Relaxed structures: Nb5Ni4P4

In Nb5Ni4P4, one Ni atom in 8 was replaced by Co or Au. All runs used one cell of 26 atoms, in which the atoms and the lattice relaxed.

Co substituting for Ni in Nb5Ni4P4 (P-1), 1 in 8, relaxed in r2SCAN:
26
Lattice="0 -0.0003 -7.0177 -4.9589 4.9547 1.7546 4.9721 4.9678 -1.7541" pbc="T T T"
Ni 1.093 4.128 -7.016
Nb 3.038 6.259 -7.017
P 0.562 7.324 -7.026
Nb 1.299 1.933 -5.261
Ni -0.838 3.866 -5.262
P 2.386 4.416 -5.262
P -2.37 5.502 -5.264
Ni 0.839 6.048 -5.263
Nb -1.284 7.989 -5.267
P -0.538 2.585 -3.508
Nb -3.033 3.645 -3.505
Ni 1.09 4.133 -3.512
Ni -1.088 5.791 -3.507
Nb 3.037 6.267 -3.509
P 0.557 7.321 -3.5
Nb 0.015 9.917 -3.506
Nb 1.301 1.94 -1.755
Ni -0.821 3.878 -1.756
P 2.371 4.433 -1.756
P -2.369 5.501 -1.753
Co 0.871 6.089 -1.753
Nb -1.29 7.986 -1.751
P -0.544 2.585 -0.001
Nb -3.027 3.665 -0.003
Ni -1.082 5.793 -0.001
Nb 0.011 9.917 -0.002

Co substituting for Ni in Nb5Ni4P4 (P-1), 1 in 8, relaxed in PBEsol:
26
Lattice="0 -0.0002 -6.9855 -4.9299 4.926 1.7466 4.9424 4.9383 -1.7462" pbc="T T T"
Ni 1.084 4.106 -6.985
Nb 3.015 6.221 -6.985
P 0.563 7.293 -6.993
Nb 1.289 1.926 -5.238
Ni -0.831 3.846 -5.237
P 2.383 4.384 -5.238
P -2.367 5.475 -5.24
Ni 0.832 6.009 -5.239
Nb -1.274 7.938 -5.243
P -0.541 2.559 -3.492
Nb -3.011 3.628 -3.49
Ni 1.081 4.111 -3.495
Ni -1.079 5.756 -3.49
Nb 3.015 6.227 -3.493
P 0.559 7.29 -3.485
Nb 0.014 9.859 -3.49
Nb 1.291 1.932 -1.747
Ni -0.816 3.857 -1.748
P 2.369 4.401 -1.748
P -2.366 5.475 -1.745
Co 0.86 6.049 -1.745
Nb -1.28 7.935 -1.743
P -0.546 2.559 0
Nb -3.006 3.645 -0.002
Ni -1.074 5.757 -0.001
Nb 0.011 9.86 -0.002

Co substituting for Ni in Nb5Ni4P4 (P-1), 1 in 8, relaxed in HSE06:
26
Lattice="0.0002 -0.0006 -6.9918 -4.9364 4.93 1.7485 4.9544 4.9477 -1.7477" pbc="T T T"
Ni 1.1 4.102 -6.987
Nb 3.035 6.225 -6.99
P 0.564 7.287 -7.005
Nb 1.29 1.925 -5.243
Ni -0.847 3.835 -5.242
P 2.382 4.396 -5.243
P -2.361 5.477 -5.245
Ni 0.851 6.035 -5.243
Nb -1.269 7.953 -5.248
P -0.533 2.574 -3.495
Nb -3.024 3.631 -3.491
Ni 1.097 4.107 -3.502
Ni -1.093 5.771 -3.495
Nb 3.033 6.236 -3.497
P 0.557 7.284 -3.482
Nb 0.02 9.871 -3.492
Nb 1.291 1.932 -1.747
Ni -0.824 3.849 -1.749
P 2.359 4.417 -1.749
P -2.359 5.476 -1.746
Co 0.89 6.076 -1.747
Nb -1.277 7.95 -1.743
P -0.54 2.573 -0.001
Nb -3.016 3.653 -0.003
Ni -1.086 5.775 0.001
Nb 0.014 9.871 -0.002

Au substituting for Ni in Nb5Ni4P4 (P-1), 1 in 8, relaxed in r2SCAN:
26
Lattice="-0.0022 0.0003 -7.0726 -5.0372 5.0513 1.7664 4.969 4.9833 -1.7668" pbc="T T T"
Nb 0 0.026 -7.068
Ni 1.109 4.084 -7.056
Nb 3.035 6.319 -7.043
P 0.474 7.517 -6.986
Nb 1.298 1.938 -5.304
Ni -0.871 3.934 -5.311
P 2.36 4.465 -5.305
P -2.446 5.59 -5.306
Ni 0.809 6.118 -5.302
Nb -1.373 8.099 -5.269
Ni 1.112 4.089 -3.554
Ni -1.172 5.904 -3.567
Nb 3.037 6.307 -3.563
P 0.492 7.518 -3.619
Nb -0.008 0.028 -3.541
P -0.568 2.629 -3.541
Nb -3.052 3.757 -3.543
Nb 1.284 1.927 -1.768
Ni -0.934 3.885 -1.761
P 2.476 4.322 -1.772
P -2.446 5.594 -1.768
Au 0.743 5.983 -1.764
Nb -1.364 8.101 -1.812
P -0.581 2.613 0.006
Nb -3.08 3.745 0.006
Ni -1.183 5.929 0.029

Au substituting for Ni in Nb5Ni4P4 (P-1), 1 in 8, relaxed in PBEsol:
26
Lattice="-0.0018 0.0005 -7.0373 -5.0037 5.0177 1.7577 4.9397 4.954 -1.7584" pbc="T T T"
Nb -0.001 0.024 -7.033
Ni 1.098 4.064 -7.022
Nb 3.012 6.277 -7.008
P 0.477 7.481 -6.951
Nb 1.288 1.93 -5.277
Ni -0.861 3.911 -5.285
P 2.358 4.432 -5.279
P -2.443 5.56 -5.28
Ni 0.803 6.075 -5.277
Nb -1.36 8.041 -5.241
Ni -1.158 5.858 -3.55
P 0.498 7.478 -3.601
Nb -0.006 0.027 -3.524
P -0.569 2.601 -3.524
Nb -3.026 3.732 -3.525
Ni 1.101 4.07 -3.535
Nb 3.015 6.266 -3.545
Nb 1.276 1.922 -1.761
Ni -0.917 3.867 -1.752
P 2.47 4.294 -1.763
P -2.436 5.563 -1.759
Au 0.746 5.958 -1.755
Nb -1.35 8.044 -1.805
P -0.582 2.583 0.006
Nb -3.055 3.72 0.005
Ni -1.168 5.886 0.03

Au substituting for Ni in Nb5Ni4P4 (P-1), 1 in 8, relaxed in HSE06:
26
Lattice="-0.0023 0.0001 -7.0482 -5.0143 5.0315 1.7603 4.9465 4.9638 -1.7605" pbc="T T T"
Nb 0 0.025 -7.045
Ni 1.114 4.061 -7.033
Nb 3.022 6.287 -7.023
P 0.476 7.488 -6.961
Nb 1.287 1.925 -5.285
Ni -0.88 3.902 -5.293
P 2.352 4.443 -5.286
P -2.433 5.57 -5.287
Ni 0.82 6.106 -5.284
Nb -1.359 8.074 -5.256
Ni -1.175 5.895 -3.552
P 0.489 7.491 -3.607
Nb -0.01 0.027 -3.528
P -0.569 2.614 -3.53
Nb -3.042 3.748 -3.53
Ni 1.115 4.064 -3.54
Nb 3.025 6.278 -3.546
Nb 1.273 1.915 -1.762
Ni -0.933 3.86 -1.755
P 2.461 4.306 -1.765
P -2.434 5.571 -1.762
Au 0.741 5.968 -1.759
Nb -1.351 8.076 -1.8
P -0.578 2.6 0.006
Nb -3.07 3.736 0.005
Ni -1.185 5.916 0.026
